Relaxed structures: ReMnAl2Sn2

In ReMnAl2Sn2, every Sn atom was replaced by Si, Ge or Pb. Each began in the structure of ReMnAl2Sn2, and the atoms and the lattice relaxed within its symmetry.

ReMnAl2Sn2 (P-4m2), spin-polarized, relaxed in PBEsol (VASP):
{"group": "P-4m2", "cell": {"a": 4.197, "c": 6.095}, "sites": [["Al", "2g", 0, 0.5, 0.749], ["Mn", "1a", 0, 0, 0], ["Re", "1b", 0.5, 0.5, 0], ["Sn", "2g", 0, 0.5, 0.2996]]}

ReMnAl2Pb2 (P-4m2), held on the lattice of ReMnAl2Sn2, spin-polarized, relaxed in PBEsol (VASP):
{"group": "P-4m2", "cell": {"a": 4.197, "c": 6.095}, "sites": [["Al", "2g", 0, 0.5, 0.766], ["Mn", "1a", 0, 0, 0], ["Pb", "2g", 0, 0.5, 0.3168], ["Re", "1b", 0.5, 0.5, 0]]}
